Computed properties of Li2AuTaSe2S2 (Fmm2)

Li2AuTaSe2S2 was built from Li2AgTaS4 (I-42m) by replacing 50% of the S by Se in an ordered pattern, then replacing Ag by Au.

Structure relaxed by HSE06 in our DFT code. Also run on that structure: G0W0@HSE06 (VASP). Relaxed separately: r2SCAN (our DFT code).

Computing times, on virtual CPUs of a shared Intel Xeon server
Method | k-points | One run
HSE06 (our DFT code) | 6×6×6 | 84 s on 6 CPUs
r2SCAN (our DFT code) | 6×6×6 | 2.6 min on 1 CPU
OFR2 (VASP) | 6×6×6 | not given
r2SCAN+SOC (our DFT code) | 6×6×6 | 2.6 min on 2 CPUs
r2SCAN0 (our DFT code) | 3×3×3 | 2.3 min on 1 CPU
G0W0@HSE06 (VASP) | 2×2×2 | not given
evGW@r2SCAN (VASP) | 2×2×2 | not given
One run is the wall time to compute the 8-atom cell from scratch, at fixed geometry with those k-points, plus any analysis of its bands, orbitals and charges, which differs between methods.

The G0W0@HSE06 gap is rough, as its basis and k-mesh aren't fully converged. The formation energy's elemental references include the S8 molecule.

The crystal is orthorhombic (Fmm2). Its primitive cell in JSON:
{"lattice_angstrom": [[-2.8811, 2.8811, 5.7137], [2.8811, -2.8811, 5.7137], [2.8568, 2.8568, -5.7137]], "species": ["Li", "Li", "Se", "Se", "S", "S", "Au", "Ta"], "fractional": [[0.2395, 0.7395, 0.5], [0.7395, 0.2395, 0.5], [0.1425, 0.6144, 0.0], [0.6144, 0.1425, 0.0], [0.3933, 0.3933, 0.5423], [0.851, 0.851, 0.4577], [0.0158, 0.0158, 0.0], [0.5041, 0.5041, 0.0]]}

Method | Band gap (eV) | Formation energy (eV/atom) | Volume per atom (Å³) | Harmonic-mean electron mass (m_e)
HSE06 | 1.38 | −0.898 | 23.51 | 0.371
G0W0@HSE06 | 1.77 | n/a | n/a | n/a
r2SCAN | 0.78 | −0.938 | 23.39 | 0.370

In HSE06 the gap is indirect. evGW@r2SCAN tends to overestimate gaps. The self-consistent evGW@r2SCAN in the program VASP gives a band gap of 1.88 eV. r2SCAN0 typically makes a semiconductor's gap 0.7 eV too wide. The hybrid r2SCAN0 in our DFT code disagrees on the band gap, giving 2.22 eV.

At 0 K, the machine-learned potential PET-MAD-S 1.6 finds no imaginary vibration in a supercell of 64 atoms.